Relaxed structures: Si2SnGe

Films of Si2SnGe with (110) faces were cut to different thicknesses. Each has the bulk's composition, and bare surfaces. Indices refer to the conventional cell of the ordered crystal (P4/mmm). On the cubic axes of the simpler crystal in which Ge and Sn aren't told apart, (110) is of the type {100}. The in-plane lattice was held at the bulk's, and all atoms relaxed.

The (110) surface of Si2SnGe (P4/mmm), 5.4 Å film, relaxed in PBE:
8
Lattice="5.4955 0 0 0 5.4588 0 0 0 15.7232" pbc="T T F"
Sn 2.748 0 5.898
Si 0 0 6.386
Ge 0 2.729 6.861
Si 2.748 2.729 7.115
Si 2.748 0 8.608
Ge 0 0 8.862
Si 0 2.729 9.337
Sn 2.748 2.729 9.826

The (110) surface of Si2SnGe (P4/mmm), 8.2 Å film, relaxed in PBE:
12
Lattice="5.4955 0 0 0 5.4588 0 0 0 18.4465" pbc="T T F"
Sn 2.748 0 6.339
Si 2.748 2.729 6.391
Si 0 0 6.741
Ge 0 2.729 6.699
Ge 0 0 9.223
Si 2.748 0 9.223
Si 0 2.729 9.223
Sn 2.748 2.729 9.223
Si 0 0 11.706
Ge 0 2.729 11.747
Sn 2.748 0 12.108
Si 2.748 2.729 12.056

The (110) surface of Si2SnGe (P4/mmm), 10.9 Å film, relaxed in PBE:
16
Lattice="5.4955 0 0 0 5.4588 0 0 0 21.1697" pbc="T T F"
Sn 2.748 0 5.607
Si 0 0 6.528
Si 2.748 2.729 6.773
Ge 0 2.729 6.923
Si 2.748 0 8.334
Ge 0 0 9.025
Si 0 2.729 9.529
Sn 2.748 2.729 9.5
Si 0 0 11.641
Sn 2.748 0 11.669
Ge 0 2.729 12.144
Si 2.748 2.729 12.835
Ge 0 0 14.247
Si 2.748 0 14.397
Si 0 2.729 14.641
Sn 2.748 2.729 15.563

The (110) surface of Si2SnGe (P4/mmm), 13.6 Å film, relaxed in PBE:
20
Lattice="5.4955 0 0 0 5.4588 0 0 0 23.8929" pbc="T T F"
Sn 2.748 0 6.161
Si 2.748 2.729 6.32
Ge 0 2.729 6.748
Si 0 0 6.786
Si 2.748 0 8.99
Sn 2.748 2.729 9.126
Ge 0 0 9.321
Si 0 2.729 9.309
Si 0 0 11.946
Sn 2.748 0 11.946
Ge 0 2.729 11.946
Si 2.748 2.729 11.946
Ge 0 0 14.572
Si 0 2.729 14.584
Sn 2.748 2.729 14.767
Si 2.748 0 14.903
Si 0 0 17.107
Ge 0 2.729 17.145
Si 2.748 2.729 17.573
Sn 2.748 0 17.732
